Orthorhombic Mg3HgF8 from first principles

This crystal was derived from Mg3ZnF8 (Pmmm; itself made from MgF2 by substitution) by replacing Zn by Hg.

How was it computed?
The geometry is from PBEsol (VASP, 520 eV cutoff) under symmetry constraints. Single-point runs followed with the hybrid HSE06@PBE (GPAW).

Computing times, on virtual CPUs of a shared server
Method | k-points | One run
PBEsol (VASP) | 9×4×4 | not given
GLLB-SC (GPAW) | 9×4×4 | 3 min on 2 CPUs
HSE06@PBE (GPAW) | 5×2×2 | 4.9 min on 2 CPUs
One run is the wall time to compute the 12-atom cell from scratch, at fixed geometry with those k-points, plus any analysis of its bands, orbitals and charges, which differs between methods.

Spin-orbit coupling is left out of the properties listed below, though the crystal holds Hg.

What does the calculation predict?
Method | Band gap (eV) | Formation energy (eV/atom) | Volume per atom (Å³) | Harmonic-mean electron mass (m_e)
PBEsol | 2.69 | −2.953 | 12.55 | 0.695
HSE06@PBE | 4.84 | n/a | n/a | n/a

In PBEsol the gap is indirect; the valence edge is mainly F p and Hg d; the conduction edge is mainly Hg s and F p. GLLB-SC in the program GPAW disagrees on the harmonic-mean electron mass, giving 0.966 m_e.

What is known of its stability?
At 0 K, PBEsol finds it unstable, with imaginary vibration at the zone centre (down to 47i cm⁻¹).

Where are the atoms?
The crystal is orthorhombic (Pmmm). Its primitive cell in JSON:
{"lattice_angstrom": [[3.1543, 0.0, 0.0], [0.0, 6.8627, 0.0], [0.0, 0.0, 6.9576]], "species": ["F", "F", "F", "F", "F", "F", "F", "F", "Mg", "Mg", "Mg", "Hg"], "fractional": [[0.0, 0.0, 0.3068], [0.5, 0.303, 0.5], [0.0, 0.0, 0.6932], [0.5, 0.697, 0.5], [0.0, 0.5, 0.7713], [0.5, 0.8261, 0.0], [0.0, 0.5, 0.2287], [0.5, 0.1739, 0.0], [0.5, 0.0, 0.5], [0.0, 0.0, 0.0], [0.0, 0.5, 0.5], [0.5, 0.5, 0.0]]}